Relaxed structures: InGa3Se4

In InGa3Se4, one In atom in 4 was replaced by Zn or Cd. All runs used one cell of 32 atoms, in which the atoms and the lattice relaxed.

Cd substituting for In in InGa3Se4 (P3m1), 1 in 4, spin-polarized, relaxed in PBE+D3(BJ):
{"group": "P3m1", "cell": {"a": 7.671, "c": 15.962}, "sites": [["Cd", "1c", "2/3", "1/3", 0.3256], ["Ga", "1a", 0, 0, 0.6738], ["Ga", "1a", 0, 0, 0.8275], ["Ga", "1c", "2/3", "1/3", 0.1659], ["Ga", "3d", 0.0001, 0.5, 0.6736], ["Ga", "3d", 0.0002, 0.5001, 0.8272], ["Ga", "3d", 0.1689, 0.3378, 0.1635], ["In", "3d", 0.1699, 0.3399, 0.3283], ["Se", "1a", 0, 0, 0.0946], ["Se", "1a", 0, 0, 0.4112], ["Se", "1c", "2/3", "1/3", 0.6026], ["Se", "1c", "2/3", "1/3", 0.8985], ["Se", "3d", 0.0004, 0.5002, 0.0904], ["Se", "3d", 0.1666, 0.3332, 0.6026], ["Se", "3d", 0.1667, 0.3335, 0.8988], ["Se", "3d", 0.5003, 0.0007, 0.4157]]}
